Relaxed structures: InGa2Al3Sb6

In InGa2Al3Sb6, every Sb atom was replaced by P or As. Each began in the structure of InGa2Al3Sb6, and the atoms and the lattice relaxed within its symmetry.

InGa2Al3As6 (Pm), relaxed in PBEsol (VASP):
{"group": "Pm", "cell": {"a": 5.715, "b": 4.067, "c": 12.205, "beta": 90.01}, "sites": [["Al", "1a", 0.9999, 0, 0.6621], ["Al", "1b", 0.5008, 0.5, 0.1731], ["Al", "1b", 0.5012, 0.5, 0.8269], ["As", "1a", 0.7422, 0, 0.1776], ["As", "1a", 0.7427, 0, 0.8227], ["As", "1a", 0.7443, 0, 0.5], ["As", "1b", 0.2442, 0.5, 0.3359], ["As", "1b", 0.2454, 0.5, 0.6637], ["As", "1b", 0.2827, 0.5, 0.9999], ["Ga", "1a", 0.9985, 0, 0.3383], ["Ga", "1b", 0.4978, 0.5, 0.4993], ["In", "1a", 0.0002, 0, 0.0003]]}
